Relaxed structures: Pd2Ge

In Pd2Ge, every Pd atom was replaced by Ni or Pt. Each began in the structure of Pd2Ge, and the atoms and the lattice relaxed within its symmetry.

Pd2Ge (P63/mmc), unstable to distortion according to a learned potential, relaxed in PBEsol (CP2K):
{"group": "P6_3/mmc", "cell": {"a": 4.298, "c": 5.592}, "sites": [["Ge", "2c", "1/3", "2/3", 0.25], ["Pd", "2a", 0, 0, 0], ["Pd", "2d", "1/3", "2/3", 0.75]]}

Ni2Ge (P63/mmc), unstable to distortion according to a learned potential, relaxed in PBEsol (CP2K):
{"group": "P6_3/mmc", "cell": {"a": 3.998, "c": 5.032}, "sites": [["Ge", "2c", "1/3", "2/3", 0.25], ["Ni", "2a", 0, 0, 0], ["Ni", "2d", "1/3", "2/3", 0.75]]}

Pt2Ge (P63/mmc), unstable to distortion according to a learned potential, relaxed in PBEsol (CP2K):
{"group": "P6_3/mmc", "cell": {"a": 4.286, "c": 5.819}, "sites": [["Ge", "2c", "1/3", "2/3", 0.25], ["Pt", "2a", 0, 0, 0], ["Pt", "2d", "1/3", "2/3", 0.75]]}

Ni2Ge (P63/mmc), held on the lattice of Pd2Ge, spin-polarized, relaxed in PBE (VASP):
{"group": "P6_3/mmc", "cell": {"a": 4.319, "c": 5.696}, "sites": [["Ge", "2c", "1/3", "2/3", 0.25], ["Ni", "2a", 0, 0, 0], ["Ni", "2d", "1/3", "2/3", 0.75]]}

Ni2Ge (P63/mmc), held on the lattice of Pd2Ge, spin-polarized, relaxed in PBEsol (CP2K):
{"group": "P6_3/mmc", "cell": {"a": 4.298, "c": 5.592}, "sites": [["Ge", "2c", "1/3", "2/3", 0.25], ["Ni", "2a", 0, 0, 0], ["Ni", "2d", "1/3", "2/3", 0.75]]}
